Relaxed structures: SmPdP

In SmPdP, one Pd atom in 8 was replaced by Co or Cu. All runs used one cell of 24 atoms, in which the atoms and the lattice relaxed.

SmPdP (P63/mmc), spin-polarized, relaxed in PBEsol:
{"group": "P6_3/mmc", "cell": {"a": 4.132, "c": 7.921}, "sites": [["P", "2d", "1/3", "2/3", 0.75], ["Pd", "2c", "1/3", "2/3", 0.25], ["Sm", "2a", 0, 0, 0]]}

SmPdP (P63/mmc), spin-polarized, relaxed in r2SCAN:
{"group": "P6_3/mmc", "cell": {"a": 4.177, "c": 8.12}, "sites": [["P", "2d", "1/3", "2/3", 0.75], ["Pd", "2c", "1/3", "2/3", 0.25], ["Sm", "2a", 0, 0, 0]]}

Co substituting for Pd in SmPdP (P63/mmc), 1 in 8, spin-polarized, relaxed in PBEsol (doubtful):
{"group": "P-6m2", "cell": {"a": 8.19, "c": 7.958}, "sites": [["Co", "1b", 0, 0, 0.5], ["P", "1a", 0, 0, 0], ["P", "1d", "1/3", "2/3", 0.5], ["P", "3j", 0.0004, 0.5002, 0], ["P", "3k", 0.3135, 0.1567, 0.5], ["Pd", "1c", "1/3", "2/3", 0], ["Pd", "3j", 0.3343, 0.1671, 0], ["Pd", "3k", 0.5022, 0.0044, 0.5], ["Sm", "2i", "2/3", "1/3", 0.2533], ["Sm", "6n", 0.1651, 0.3302, 0.2515]]}

Cu substituting for Pd in SmPdP (P63/mmc), 1 in 8, spin-polarized, relaxed in PBEsol:
{"group": "P-6m2", "cell": {"a": 8.24, "c": 7.913}, "sites": [["Cu", "1f", "2/3", "1/3", 0.5], ["P", "1b", 0, 0, 0.5], ["P", "1e", "2/3", "1/3", 0], ["P", "3j", 0.1669, 0.3338, 0], ["P", "3k", 0.5053, 0.0106, 0.5], ["Pd", "1a", 0, 0, 0], ["Pd", "3j", 0.0004, 0.5002, 0], ["Pd", "3k", 0.1676, 0.3353, 0.5], ["Sm", "2h", "1/3", "2/3", 0.2519], ["Sm", "6n", 0.3318, 0.1659, 0.2489]]}
